Relaxed structures: CeRh2P2

Films of CeRh2P2 with (100) faces were cut to different thicknesses. Each has the bulk's composition, and bare surfaces. Indices refer to the conventional cell of the ordered crystal (P4/nmm). The in-plane lattice was held at the bulk's, and all atoms relaxed.

CeRh2P2 (P4/nmm), relaxed in PBEsol (VASP):
{"group": "P4/nmm", "origin": 2, "cell": {"a": 4.109, "c": 9.414}, "sites": [["Ce", "2c", 0.25, 0.25, 0.2565], ["P", "2b", 0.25, 0.75, 0.5], ["P", "2c", 0.25, 0.25, 0.8616], ["Rh", "2a", 0.25, 0.75, 0], ["Rh", "2c", 0.25, 0.25, 0.6136]]}

The (100) surface of CeRh2P2 (P4/nmm), 4.1 Å film, relaxed in PBEsol (VASP):
10
Lattice="4.1085 0 0 0 9.4137 0 0 0 15.0553" pbc="T T F"
P 0 4.834 6.292
P 2.054 1.249 6.497
Rh 2.054 3.687 6.542
Rh 0 0.226 6.702
Ce 2.054 6.872 6.785
Ce 0 2.542 8.27
Rh 2.054 9.187 8.353
Rh 0 5.727 8.513
P 0 8.165 8.558
P 2.054 4.579 8.763

The (100) surface of CeRh2P2 (P4/nmm), 6.2 Å film, relaxed in PBEsol (VASP):
15
Lattice="4.1085 0 0 0 9.4137 0 0 0 17.1106" pbc="T T F"
P 0 4.851 6.253
P 2.054 1.217 6.57
Rh 2.054 3.649 6.569
Ce 2.054 6.935 6.554
Rh 0 0.083 6.752
Ce 0 2.435 8.555
P 2.054 4.698 8.555
Rh 0 5.73 8.555
P 0 8.083 8.555
Rh 2.054 9.295 8.555
Rh 0 0.083 10.359
P 2.054 1.217 10.541
Rh 2.054 3.649 10.541
Ce 2.054 6.935 10.556
P 0 4.851 10.857

The (100) surface of CeRh2P2 (P4/nmm), 8.2 Å film, relaxed in PBEsol (VASP):
20
Lattice="4.1085 0 0 0 9.4137 0 0 0 19.1659" pbc="T T F"
P 0 4.836 6.266
P 2.054 1.149 6.543
Rh 2.054 3.64 6.491
Ce 2.054 6.993 6.642
Rh 0 0.07 6.824
Ce 0 2.462 8.425
P 2.054 4.695 8.494
Rh 0 5.737 8.547
Rh 2.054 9.354 8.628
P 0 8.073 8.663
Rh 0 0.059 10.538
P 2.054 1.341 10.503
Rh 2.054 3.676 10.619
P 0 4.719 10.672
Ce 2.054 6.951 10.741
Rh 2.054 9.343 12.342
Ce 0 2.42 12.524
P 0 8.264 12.623
Rh 0 5.774 12.675
P 2.054 4.577 12.9
